Relaxed structures: Zr2SnGeO8

In Zr2SnGeO8, every Ge atom was replaced by Ti or Hf. Each began in the structure of Zr2SnGeO8, and the atoms and the lattice relaxed within its symmetry.

Zr2SnHfO8 (I-42m), held on the lattice of Zr2SnGeO8, relaxed in PBE:
{"group": "I-42m", "cell": {"a": 5.047, "c": 10.603}, "sites": [["Hf", "2a", 0, 0, 0], ["O", "8i", 0.2208, 0.2208, 0.8451], ["O", "8i", 0.2382, 0.2382, 0.5965], ["Sn", "2b", 0, 0, 0.5], ["Zr", "4d", 0, 0.5, 0.25]]}
